Relaxed structures: CoNiSnS4

In CoNiSnS4, every Sn atom was replaced by Si, Ge or Pb. Each began in the structure of CoNiSnS4, and the atoms and the lattice relaxed within its symmetry.

CoNiGeS4 (Cm), relaxed in PBEsol (VASP):
{"group": "Cm", "cell": {"a": 11.566, "b": 3.404, "c": 5.94, "beta": 102.52}, "sites": [["Co", "2a", 0.2481, 0, 0.2211], ["Ge", "2a", 0.2485, 0.5, 0.727], ["Ni", "2a", 0.0352, 0, 0.1541], ["S", "2a", 0.1286, 0, 0.8646], ["S", "2a", 0.1312, 0.5, 0.3303], ["S", "2a", 0.3512, 0.5, 0.1197], ["S", "2a", 0.3572, 0, 0.5832]]}

CoNiGeS4 (Cm), held on the lattice of CoNiSnS4, relaxed in PBEsol (VASP):
{"group": "Cm", "cell": {"a": 11.586, "b": 3.524, "c": 6.242, "beta": 103.03}, "sites": [["Co", "2a", 0.2496, 0.5, 0.7804], ["Ge", "2a", 0.2537, 0, 0.2728], ["Ni", "2a", 0.462, 0.5, 0.8432], ["S", "2a", 0.1478, 0, 0.8811], ["S", "2a", 0.1504, 0.5, 0.4218], ["S", "2a", 0.3675, 0.5, 0.1218], ["S", "2a", 0.369, 0, 0.6789]]}
